Crystal record: FeNi2C (Cc)

This crystal was modelled from Ni3C (R-3c) by replacing 33.3% of the Ni by Fe in an ordered pattern.

Method
The DFT code relaxed the cell in PBEsol, with the DFT code's soft PAW datasets, plane waves to 420 eV, Gaussian smearing of 0.1 eV. A copy was also relaxed with the machine-learned potential PET-OMat-S.

Computing times, on virtual CPUs of a shared Intel Xeon (Granite Rapids) server
Method | k-points | One run
PBEsol | 10×10×10 | 2.7 min on 8 CPUs
PET-OMat-S | n/a | 2.3 s on 1 CPU
One run is the wall time to compute the 8-atom cell from scratch, at fixed geometry with those k-points, plus any analysis of its bands, orbitals and charges, which differs between methods.

The density of states is a broadened average over interpolated bands, and can be 20% or more from the value at the Fermi level itself. The formation energy's elemental references include diamond-cubic C. Bulk FeNi2C was computed with parallel spins. At its relaxed geometry under PBEsol, the lower of two antiparallel starts ends within 15 meV per magnetic atom, so the true order is left open.

Structure
The crystal is monoclinic (Cc). Its primitive cell in POSCAR format:
FeNi2C
1.0
2.2611 1.3092 4.3208
-2.2611 1.3092 4.3208
0 -2.6181 4.3206
C Ni Fe
2 4 2
Direct
0.4999 0.5023 0.4979
0.0023 0.9999 0.9979
0.9259 0.2462 0.5732
0.4252 0.0751 0.7559
0.7462 0.4259 0.0732
0.5751 0.9252 0.2559
0.0781 0.7474 0.423
0.2474 0.5781 0.923

Properties
Property | Method and value
Formation energy (eV/atom) | PBEsol gives 0.039, PET-OMat-S gives 0.070
Spin moment per atom (μB) | PBEsol gives 0.56
Volume per atom (Å³) | PBEsol gives 9.59, PET-OMat-S gives 9.87
Bulk modulus (GPa) | PET-OMat-S gives 199
Density of states within 0.4 eV of E_F (states/eV per atom) | PBEsol gives 0.77

It has no band gap in PBEsol, and the states at the Fermi level are mainly Fe d and Ni d.

Stability
At 0 K, PET-OMat-S finds no imaginary vibration in a supercell of 64 atoms. In PBEsol it is unstable against its elements.